Relaxed structures: NiAu2Zn

In NiAu2Zn, every Zn atom was replaced by Cu, Ga or In. Each began in the structure of NiAu2Zn, and the atoms and the lattice relaxed within its symmetry.

NiAu2Zn (Pmmm), relaxed in PBEsol (our DFT code):
{"group": "Pmmm", "cell": {"a": 2.856, "b": 3.527, "c": 5.717}, "sites": [["Au", "2t", 0.5, 0.5, 0.2448], ["Ni", "1a", 0, 0, 0], ["Zn", "1c", 0, 0, 0.5]]}

NiAu2Zn (Pmmm), relaxed in vdW-DF2 (VASP):
{"group": "Pmmm", "cell": {"a": 3.136, "b": 3.585, "c": 6.066}, "sites": [["Au", "2t", 0.5, 0.5, 0.243], ["Ni", "1a", 0, 0, 0], ["Zn", "1c", 0, 0, 0.5]]}

NiAu2Zn (Pmmm), relaxed in r2SCAN+rVV10 (our DFT code):
{"group": "Pmmm", "cell": {"a": 2.885, "b": 3.488, "c": 5.751}, "sites": [["Au", "2t", 0.5, 0.5, 0.2447], ["Ni", "1a", 0, 0, 0], ["Zn", "1c", 0, 0, 0.5]]}

NiAu2Zn (Pmmm), relaxed in HSE06 (our DFT code):
{"group": "Pmmm", "cell": {"a": 2.912, "b": 3.505, "c": 5.805}, "sites": [["Au", "2t", 0.5, 0.5, 0.2436], ["Ni", "1a", 0, 0, 0], ["Zn", "1c", 0, 0, 0.5]]}

NiAu2Cu (Pmmm), relaxed in PBEsol (our DFT code) (doubtful: it relaxed to a cell whose proportions differ from the given one's by over 8%):
{"group": "Pmmm", "cell": {"a": 2.783, "b": 3.529, "c": 5.668}, "sites": [["Au", "2t", 0.5, 0.5, 0.2478], ["Cu", "1c", 0, 0, 0.5], ["Ni", "1a", 0, 0, 0]]}

NiAu2Cu (Pmmm), relaxed in vdW-DF2 (VASP):
{"group": "Pmmm", "cell": {"a": 3.061, "b": 3.412, "c": 6.287}, "sites": [["Au", "2t", 0.5, 0.5, 0.2456], ["Cu", "1c", 0, 0, 0.5], ["Ni", "1a", 0, 0, 0]]}

NiAu2Cu (Pmmm), relaxed in r2SCAN+rVV10 (our DFT code):
{"group": "Pmmm", "cell": {"a": 2.883, "b": 3.322, "c": 5.847}, "sites": [["Au", "2t", 0.5, 0.5, 0.2473], ["Cu", "1c", 0, 0, 0.5], ["Ni", "1a", 0, 0, 0]]}

NiAu2Cu (Pmmm), relaxed in HSE06 (our DFT code):
{"group": "Pmmm", "cell": {"a": 2.798, "b": 3.485, "c": 5.885}, "sites": [["Au", "2t", 0.5, 0.5, 0.2461], ["Cu", "1c", 0, 0, 0.5], ["Ni", "1a", 0, 0, 0]]}

NiAu2Ga (Pmmm), unstable to distortion according to a learned potential, relaxed in PBEsol (our DFT code):
{"group": "Pmmm", "cell": {"a": 2.968, "b": 3.622, "c": 5.534}, "sites": [["Au", "2t", 0.5, 0.5, 0.2441], ["Ga", "1c", 0, 0, 0.5], ["Ni", "1a", 0, 0, 0]]}

NiAu2Ga (Pmmm), unstable to distortion according to a learned potential, relaxed in r2SCAN+rVV10 (our DFT code):
{"group": "Pmmm", "cell": {"a": 2.995, "b": 3.602, "c": 5.537}, "sites": [["Au", "2t", 0.5, 0.5, 0.2444], ["Ga", "1c", 0, 0, 0.5], ["Ni", "1a", 0, 0, 0]]}

NiAu2Ga (Pmmm), unstable to distortion according to a learned potential, relaxed in HSE06 (our DFT code):
{"group": "Pmmm", "cell": {"a": 3.025, "b": 3.59, "c": 5.591}, "sites": [["Au", "2t", 0.5, 0.5, 0.2442], ["Ga", "1c", 0, 0, 0.5], ["Ni", "1a", 0, 0, 0]]}

NiAu2In (P4/mmm), unstable to distortion according to a learned potential, relaxed in r2SCAN (our DFT code):
{"group": "P4/mmm", "cell": {"a": 3.203, "c": 6.472}, "sites": [["Au", "2h", 0.5, 0.5, 0.22], ["In", "1b", 0, 0, 0.5], ["Ni", "1a", 0, 0, 0]]}

NiAu2In (P4/mmm), unstable to distortion according to a learned potential, relaxed in PBEsol (our DFT code):
{"group": "P4/mmm", "cell": {"a": 3.174, "c": 6.452}, "sites": [["Au", "2h", 0.5, 0.5, 0.22], ["In", "1b", 0, 0, 0.5], ["Ni", "1a", 0, 0, 0]]}

NiAu2In (P4/mmm), unstable to distortion according to a learned potential, relaxed in vdW-DF2 (VASP) (doubtful: it relaxed to a cell whose proportions differ from the given one's by over 8%):
{"group": "P4/mmm", "cell": {"a": 3.296, "c": 7.389}, "sites": [["Au", "2h", 0.5, 0.5, 0.2052], ["In", "1b", 0, 0, 0.5], ["Ni", "1a", 0, 0, 0]]}

NiAu2In (P4/mmm), unstable to distortion according to a learned potential, relaxed in r2SCAN+rVV10 (our DFT code):
{"group": "P4/mmm", "cell": {"a": 3.188, "c": 6.428}, "sites": [["Au", "2h", 0.5, 0.5, 0.2206], ["In", "1b", 0, 0, 0.5], ["Ni", "1a", 0, 0, 0]]}

NiAu2In (P4/mmm), unstable to distortion according to a learned potential, relaxed in HSE06 (our DFT code):
{"group": "P4/mmm", "cell": {"a": 3.222, "c": 6.396}, "sites": [["Au", "2h", 0.5, 0.5, 0.2219], ["In", "1b", 0, 0, 0.5], ["Ni", "1a", 0, 0, 0]]}
